Relaxed structures: NdTe

The outermost plane of Nd on both faces of a (001) film of NdTe was replaced by Mn, Y or La. The film has 6 atoms in its cell. They relaxed, at the in-plane lattice that an earlier step gave it.

A (001) film of NdTe, about 10 Å thick, spin-polarized, relaxed in PBEsol (our DFT code):
6
Lattice="4.4668 0 0 0 4.4668 0 0 0 19.317" pbc="T T F"
Te 0 0 6.378
Nd 2.233 2.233 6.631
Nd 0 0 9.659
Te 2.233 2.233 9.659
Nd 2.233 2.233 12.686
Te 0 0 12.939

A (001) film of NdTe, about 10 Å thick, with Mn for the outermost Nd, spin-polarized, relaxed in PBEsol (our DFT code):
6
Lattice="4.4668 0 0 0 4.4668 0 0 0 19.5847" pbc="T T F"
Te 0 0 6.667
Mn 2.233 2.233 7.041
Nd 0 0 9.792
Te 2.233 2.233 9.792
Mn 2.233 2.233 12.544
Te 0 0 12.918

A (001) film of NdTe, about 10 Å thick, with Mn for the outermost Nd, spin-polarized, relaxed in r2SCAN (VASP):
6
Lattice="4.4668 0 0 0 4.4668 0 0 0 19.5847" pbc="T T F"
Te 0 0 6.571
Mn 2.233 2.233 6.871
Nd 0 0 9.792
Te 2.233 2.233 9.792
Mn 2.233 2.233 12.713
Te 0 0 13.014

A (001) film of NdTe, about 10 Å thick, with Y for the outermost Nd, spin-polarized, relaxed in PBEsol (our DFT code):
6
Lattice="4.4668 0 0 0 4.4668 0 0 0 19.5847" pbc="T T F"
Te 0 0 6.492
Y 2.233 2.233 6.929
Nd 0 0 9.792
Te 2.233 2.233 9.792
Y 2.233 2.233 12.655
Te 0 0 13.092

A (001) film of NdTe, about 10 Å thick, with Y for the outermost Nd, spin-polarized, relaxed in r2SCAN (VASP):
6
Lattice="4.4668 0 0 0 4.4668 0 0 0 19.5847" pbc="T T F"
Te 0 0 6.399
Y 2.233 2.233 6.891
Nd 0 0 9.792
Te 2.233 2.233 9.792
Y 2.233 2.233 12.693
Te 0 0 13.185

A (001) film of NdTe, about 10 Å thick, with La for the outermost Nd, spin-polarized, relaxed in PBEsol (our DFT code):
6
Lattice="4.4668 0 0 0 4.4668 0 0 0 19.5847" pbc="T T F"
Te 0 0 6.439
La 2.233 2.233 6.773
Nd 0 0 9.792
Te 2.233 2.233 9.792
La 2.233 2.233 12.812
Te 0 0 13.146

A (001) film of NdTe, about 10 Å thick, with La for the outermost Nd, spin-polarized, relaxed in r2SCAN (VASP):
6
Lattice="4.4668 0 0 0 4.4668 0 0 0 19.5847" pbc="T T F"
Te 0 0 6.328
La 2.233 2.233 6.73
Nd 0 0 9.792
Te 2.233 2.233 9.792
La 2.233 2.233 12.854
Te 0 0 13.257
